Relaxed structures: ZnInNO

In ZnInNO, every Zn atom was replaced by Mg or Cd. Each began in the structure of ZnInNO, and the atoms and the lattice relaxed within its symmetry.

ZnInNO (Pmc21), relaxed in r2SCAN (our DFT code):
{"group": "Pmc2_1", "cell": {"a": 3.453, "b": 5.809, "c": 5.452}, "sites": [["In", "2b", 0.5, 0.332, 0.5128], ["N", "2b", 0.5, 0.3168, 0.9018], ["O", "2a", 0, 0.1567, 0.3801], ["Zn", "2a", 0, 0.1773, 0.9991]]}

ZnInNO (Pmc21), relaxed in PBEsol+U+D4 (our DFT code):
{"group": "Pmc2_1", "cell": {"a": 3.43, "b": 5.799, "c": 5.43}, "sites": [["In", "2b", 0.5, 0.3339, 0.5128], ["N", "2b", 0.5, 0.3174, 0.9006], ["O", "2a", 0, 0.157, 0.3799], ["Zn", "2a", 0, 0.1751, 0.0007]]}

ZnInNO (Pmc21), relaxed in HISS+SOC (our DFT code):
{"group": "Pmc2_1", "cell": {"a": 3.421, "b": 5.786, "c": 5.426}, "sites": [["In", "2b", 0.5, 0.3338, 0.5134], ["N", "2b", 0.5, 0.3197, 0.8989], ["O", "2a", 0, 0.1597, 0.3826], ["Zn", "2a", 0, 0.1761, 0.9989]]}

ZnInNO (Pmc21), relaxed in LDA (SIESTA):
{"group": "Pmc2_1", "cell": {"a": 3.429, "b": 5.743, "c": 5.397}, "sites": [["In", "2b", 0.5, 0.3306, 0.513], ["N", "2b", 0.5, 0.3161, 0.9032], ["O", "2a", 0, 0.1528, 0.3767], ["Zn", "2a", 0, 0.1776, 0.001]]}

MgInNO (Pmc21), relaxed in PBEsol (VASP):
{"group": "Pmc2_1", "cell": {"a": 3.466, "b": 5.895, "c": 5.456}, "sites": [["In", "2b", 0.5, 0.3422, 0.5118], ["Mg", "2a", 0, 0.1637, 0.0071], ["N", "2b", 0.5, 0.3171, 0.8963], ["O", "2a", 0, 0.1566, 0.3787]]}

MgInNO (Pmc21), relaxed in HSE06 (our DFT code):
{"group": "Pmc2_1", "cell": {"a": 3.463, "b": 5.889, "c": 5.443}, "sites": [["In", "2b", 0.5, 0.3416, 0.5114], ["Mg", "2a", 0, 0.1637, 0.0066], ["N", "2b", 0.5, 0.3181, 0.896], ["O", "2a", 0, 0.1578, 0.3799]]}

MgInNO (Pmc21), relaxed in HISS+SOC (our DFT code):
{"group": "Pmc2_1", "cell": {"a": 3.442, "b": 5.857, "c": 5.416}, "sites": [["In", "2b", 0.5, 0.3416, 0.5117], ["Mg", "2a", 0, 0.1638, 0.0063], ["N", "2b", 0.5, 0.3197, 0.895], ["O", "2a", 0, 0.1594, 0.381]]}

MgInNO (Pmc21), relaxed in LDA (SIESTA):
{"group": "Pmc2_1", "cell": {"a": 3.456, "b": 5.863, "c": 5.433}, "sites": [["In", "2b", 0.5, 0.3415, 0.5117], ["Mg", "2a", 0, 0.164, 0.0073], ["N", "2b", 0.5, 0.3171, 0.8965], ["O", "2a", 0, 0.1564, 0.3784]]}

CdInNO (Pmc21), relaxed in r2SCAN (our DFT code):
{"group": "Pmc2_1", "cell": {"a": 3.598, "b": 6.184, "c": 5.767}, "sites": [["Cd", "2a", 0, 0.1707, 0.0016], ["In", "2b", 0.5, 0.3466, 0.5128], ["N", "2b", 0.5, 0.3361, 0.8778], ["O", "2a", 0, 0.183, 0.4017]]}

CdInNO (Pmc21), relaxed in PBEsol (VASP):
{"group": "Pmc2_1", "cell": {"a": 3.598, "b": 6.167, "c": 5.764}, "sites": [["Cd", "2a", 0, 0.1718, 0.0016], ["In", "2b", 0.5, 0.3467, 0.5133], ["N", "2b", 0.5, 0.3354, 0.8781], ["O", "2a", 0, 0.1823, 0.4009]]}

CdInNO (Pmc21), relaxed in PBEsol+U+D4 (our DFT code):
{"group": "Pmc2_1", "cell": {"a": 3.578, "b": 6.12, "c": 5.717}, "sites": [["Cd", "2a", 0, 0.1716, 0.0016], ["In", "2b", 0.5, 0.3459, 0.5128], ["N", "2b", 0.5, 0.3343, 0.8791], ["O", "2a", 0, 0.1816, 0.4003]]}

CdInNO (Pmc21), relaxed in HSE06 (our DFT code):
{"group": "Pmc2_1", "cell": {"a": 3.6, "b": 6.172, "c": 5.757}, "sites": [["Cd", "2a", 0, 0.1723, 0.9997], ["In", "2b", 0.5, 0.3475, 0.5136], ["N", "2b", 0.5, 0.3365, 0.8777], ["O", "2a", 0, 0.1839, 0.4029]]}

CdInNO (Pmc21), relaxed in HISS+SOC (our DFT code):
{"group": "Pmc2_1", "cell": {"a": 3.571, "b": 6.13, "c": 5.717}, "sites": [["Cd", "2a", 0, 0.172, 0.9996], ["In", "2b", 0.5, 0.3476, 0.5138], ["N", "2b", 0.5, 0.3372, 0.8774], ["O", "2a", 0, 0.1844, 0.4031]]}

CdInNO (Pmc21), held on the lattice of ZnInNO, relaxed in r2SCAN (our DFT code):
{"group": "Pmc2_1", "cell": {"a": 3.453, "b": 5.809, "c": 5.452}, "sites": [["Cd", "2a", 0, 0.1313, 0.0039], ["In", "2b", 0.5, 0.3717, 0.5188], ["N", "2b", 0.5, 0.3004, 0.8824], ["O", "2a", 0, 0.2212, 0.3888]]}

CdInNO (Pmc21), held on the lattice of ZnInNO, relaxed in PBEsol (VASP):
{"group": "Pmc2_1", "cell": {"a": 3.442, "b": 5.808, "c": 5.461}, "sites": [["Cd", "2a", 0, 0.1244, 0.0037], ["In", "2b", 0.5, 0.3781, 0.5227], ["N", "2b", 0.5, 0.2952, 0.8822], ["O", "2a", 0, 0.2284, 0.3853]]}

CdInNO (Pmc21), held on the lattice of ZnInNO, relaxed in PBEsol+U+D4 (our DFT code):
{"group": "Pmc2_1", "cell": {"a": 3.43, "b": 5.799, "c": 5.43}, "sites": [["Cd", "2a", 0, 0.127, 0.0028], ["In", "2b", 0.5, 0.3752, 0.5214], ["N", "2b", 0.5, 0.297, 0.8839], ["O", "2a", 0, 0.2244, 0.3859]]}

CdInNO (Pmc21), held on the lattice of ZnInNO, relaxed in HSE06 (our DFT code):
{"group": "Pmc2_1", "cell": {"a": 3.445, "b": 5.83, "c": 5.464}, "sites": [["Cd", "2a", 0, 0.1566, 0.0038], ["In", "2b", 0.5, 0.3544, 0.5124], ["N", "2b", 0.5, 0.3207, 0.8803], ["O", "2a", 0, 0.1951, 0.3975]]}

CdInNO (Pmc21), held on the lattice of ZnInNO, relaxed in HISS+SOC (our DFT code):
{"group": "Pmc2_1", "cell": {"a": 3.421, "b": 5.786, "c": 5.426}, "sites": [["Cd", "2a", 0, 0.1567, 0.0038], ["In", "2b", 0.5, 0.354, 0.5125], ["N", "2b", 0.5, 0.3215, 0.88], ["O", "2a", 0, 0.1954, 0.3976]]}
